Relaxed structures: Hg3Zn3Se5Te

One point defect at a time was put into Hg3Zn3Se5Te: Se-on-Hg antisite (next to 4 Se); Hg vacancy (next to 1 Se and 3 Te); Hg interstitial. The perfect cell has 36 atoms. Its lattice was held, and the atoms relaxed.

Hg3Zn3Se5Te (P3m1), relaxed in PBEsol (VASP):
{"group": "P3m1", "cell": {"a": 4.185, "c": 20.943}, "sites": [["Hg", "1b", "1/3", "2/3", 0.8452], ["Hg", "1c", "2/3", "1/3", 0.0197], ["Hg", "1c", "2/3", "1/3", 0.6494], ["Se", "1b", "1/3", "2/3", 0.2968], ["Se", "1b", "1/3", "2/3", 0.5994], ["Se", "1b", "1/3", "2/3", 0.9693], ["Se", "1c", "2/3", "1/3", 0.1455], ["Se", "1c", "2/3", "1/3", 0.4486], ["Te", "1c", "2/3", "1/3", 0.782], ["Zn", "1b", "1/3", "2/3", 0.1799], ["Zn", "1b", "1/3", "2/3", 0.4826], ["Zn", "1c", "2/3", "1/3", 0.3316]]}

A neutral Se-on-Hg antisite (next to 4 Se) in Hg3Zn3Se5Te (P3m1), 36-atom cell, relaxed in PBEsol (VASP):
36
Lattice="6.2781 3.6246 0 6.2781 -3.6246 0 0 0 -20.9426" pbc="T T T"
Hg 8.422 2.054 -20.677
Hg 4.471 2.44 -20.554
Se 5.983 -2.029 -20.341
Se 8.492 2.334 -18.002
Se 4.282 2.355 -17.923
Se 6.41 -1.27 -17.789
Zn 2.207 1.098 -17.188
Zn 10.561 1.146 -17.159
Zn 6.406 1.177 -17.195
Se 2.173 1.116 -14.725
Se 10.514 1.14 -14.714
Se 6.351 1.151 -14.73
Zn 6.344 -1.281 -14.016
Zn 4.249 2.348 -14
Zn 8.432 2.341 -13.945
Se 6.303 -1.262 -11.55
Se 4.215 2.373 -11.551
Se 8.406 2.358 -11.487
Zn 10.51 1.139 -10.765
Zn 2.12 1.189 -10.831
Zn 6.283 1.155 -10.817
Se 2.159 1.125 -8.384
Se 6.116 1.071 -8.374
Se 10.551 1.094 -8.297
Hg 8.299 2.193 -7.596
Hg 6.428 -1.344 -7.208
Hg 4.14 2.343 -7.079
Te 1.818 -0.415 -4.898
Te 6.182 -0.517 -4.577
Te 10.297 -1.076 -4.307
Hg 3.904 -1.998 -4.151
Hg 6.534 2.095 -2.995
Hg 7.909 -1.754 -2.859
Se 10.415 1.006 -1.12
Se 6.253 0.923 -0.764
Se 8.166 -2.483 -0.379

A neutral Hg vacancy (next to 1 Se and 3 Te) in Hg3Zn3Se5Te (P3m1), 36-atom cell, relaxed in PBEsol (VASP):
{"group": "P31m", "cell": {"a": 7.249, "c": 20.943}, "sites": [["Hg", "2b", "1/3", "2/3", 0.1626], ["Hg", "3c", 0, 0.3136, 0.9863], ["Hg", "3c", 0, 0.3286, 0.3418], ["Se", "1a", 0, 0, 0.0474], ["Se", "1a", 0, 0, 0.3995], ["Se", "1a", 0, 0, 0.7033], ["Se", "2b", "1/3", "2/3", 0.0345], ["Se", "2b", "1/3", "2/3", 0.3939], ["Se", "2b", "1/3", "2/3", 0.7047], ["Se", "3c", 0, 0.3323, 0.8586], ["Se", "3c", 0, 0.3352, 0.5496], ["Te", "3c", 0, 0.2731, 0.2104], ["Zn", "1a", 0, 0, 0.5165], ["Zn", "1a", 0, 0, 0.8216], ["Zn", "2b", "1/3", "2/3", 0.5125], ["Zn", "2b", "1/3", "2/3", 0.8232], ["Zn", "3c", 0, 0.3348, 0.668]]}

A neutral Hg interstitial in Hg3Zn3Se5Te (P3m1), 36-atom cell, relaxed in PBEsol (VASP):
37
Lattice="6.2781 3.6246 0 6.2781 -3.6246 0 0 0 -20.9426" pbc="T T T"
Hg 6.117 -0.917 -20.551
Hg 10.645 -1 -20.512
Hg 8.152 2.361 -20.37
Se 6.251 -1.182 -17.903
Se 10.444 -1.18 -17.864
Se 8.353 2.403 -17.783
Zn 8.337 -2.385 -17.186
Zn 4.194 -2.413 -17.14
Zn 6.235 1.201 -17.13
Se 8.298 -2.427 -14.726
Se 6.218 1.187 -14.689
Se 10.407 1.207 -14.696
Zn 6.212 -1.226 -13.962
Zn 10.397 -1.222 -14.036
Zn 8.303 2.408 -13.986
Se 4.111 2.371 -11.602
Se 6.189 -1.266 -11.511
Se 8.275 2.367 -11.527
Zn 2.055 1.176 -10.864
Zn 10.367 1.127 -10.85
Zn 6.159 1.154 -10.817
Se 8.29 -2.327 -8.431
Se 10.183 0.945 -8.397
Se 5.906 1.169 -8.374
Hg 8.092 2.428 -7.831
Hg 5.917 -1.341 -7.519
Hg 10.189 -1.287 -6.835
Te 7.071 -1.638 -5.025
Te 3.006 -1.017 -4.915
Hg 6.997 1.103 -4.786
Te 4.556 2.185 -4.193
Hg 5.043 -2.421 -3.312
Hg 2.394 0.316 -2.654
Hg 8.328 -0.041 -2.396
Se 6.235 1.383 -0.873
Se 4.165 -2.226 -0.753
Se 8.372 -2.368 -0.319
